Trigonal Ca3Mn7BC from first principles

The starting structure is that of Tm3Ni7B2 (P63/mmc), with Ni replaced by Mn, Tm replaced by Ca, and the B on one of its sites replaced by C.

Method
VASP relaxed the atoms and the lattice in PBE, with PBE PAW potentials (B, C, Ca_pv, Mn_pv), a 520 eV cutoff, Gaussian smearing of 0.1 eV and 6×6×2 k-points along the computed cell's own vectors. The spins are collinear and spin–orbit coupling is left out, so no moment has an orbital part. An atom's moment is the part within a sphere round it, so the atoms' moments needn't add up to the cell's. In a test, such moments on V to Ni lay typically 0.2 to 0.4 μB from measured ordered moments. In a test, a search of spin orders like the one below ended with antiparallel spins for three in four known antiferromagnets, and with parallel ones for seven in eight ferromagnets.

Computing times, on virtual CPUs of a shared Intel Xeon server
Method | k-points | Work | Runs | Total CPU time
PBE (VASP) | 6×6×2 | 1 cell of 24 atoms, relaxed | 10 | 14 h
A total includes any relaxation, mostly from another method's geometry, and further runs for band edges, spin states, other properties or references, whose cells and meshes can differ.

The PBE formation energy is against the pure elements, each relaxed by the same method, and has no fitted corrections. In a test on known compounds, such values lay typically 0.05 eV per atom from measured enthalpies, and over 0.18 in one case of ten.

Results
Property | Method and value
Net spin moment of the 24-atom cell | PBE gives 29.91 μB
Formation energy | PBE gives 0.177 eV/atom
Volume | PBE gives 15.41 Å³ per atom

In PBE the state given has antiparallel spins that don't cancel, and no gap or one of under 0.1 eV. Its spins started with sizes of 4 μB on Mn. The crystal was first relaxed from a start with parallel spins, and two other patterns of signs were then tried at that geometry. The lower lay 55 meV per atom of Mn below the first state, so it was relaxed in its turn and is the one given. The first had parallel spins, with a net moment of 37.00 μB for this cell. An order that wasn't tried may lie lower. The relaxation kept the symmetry of the atoms and their starting spins. Any distortions of under 0.02 Å were then averaged out. The crystal started in the space group P63/mmc and ended in P-3m1. That change may belong to this one state at 0 K, and need not be seen in a sample.

As the formation energy is positive, the crystal is unstable against its elements in this method.

Structure
The crystal is trigonal (P-3m1). Its 24-atom cell in JSON:
{"lattice_angstrom": [[5.3853, 0.0, 0.0], [-2.6927, 4.6638, 0.0], [0.0, 0.0, 14.7268]], "species": ["B", "B", "C", "C", "Ca", "Ca", "Ca", "Ca", "Ca", "Ca", "Mn", "Mn", "Mn", "Mn", "Mn", "Mn", "Mn", "Mn", "Mn", "Mn", "Mn", "Mn", "Mn", "Mn"], "fractional": [[0.6667, 0.3333, 0.7528], [0.3333, 0.6667, 0.2472], [0.0, 0.0, 0.7566], [0.0, 0.0, 0.2434], [0.6667, 0.3333, 0.0354], [0.3333, 0.6667, 0.5356], [0.3333, 0.6667, 0.9646], [0.6667, 0.3333, 0.4644], [0.6667, 0.3333, 0.2482], [0.3333, 0.6667, 0.7518], [0.0, 0.0, 0.5], [0.0, 0.0, 0.0], [0.318, 0.159, 0.6621], [0.6737, 0.8369, 0.1522], [0.841, 0.159, 0.6621], [0.841, 0.682, 0.6621], [0.1631, 0.3263, 0.1522], [0.1631, 0.8369, 0.1522], [0.682, 0.841, 0.3379], [0.159, 0.318, 0.3379], [0.159, 0.841, 0.3379], [0.8369, 0.1631, 0.8478], [0.8369, 0.6737, 0.8478], [0.3263, 0.1631, 0.8478]]}

Spin moments in μB, in the same order of atoms:
PBE: −0.17 −0.17 −0.16 −0.16 0.00 −0.07 0.00 −0.07 −0.03 −0.03 3.44 −3.32 2.45 2.46 2.45 2.45 2.46 2.46 2.45 2.45 2.45 2.46 2.46 2.46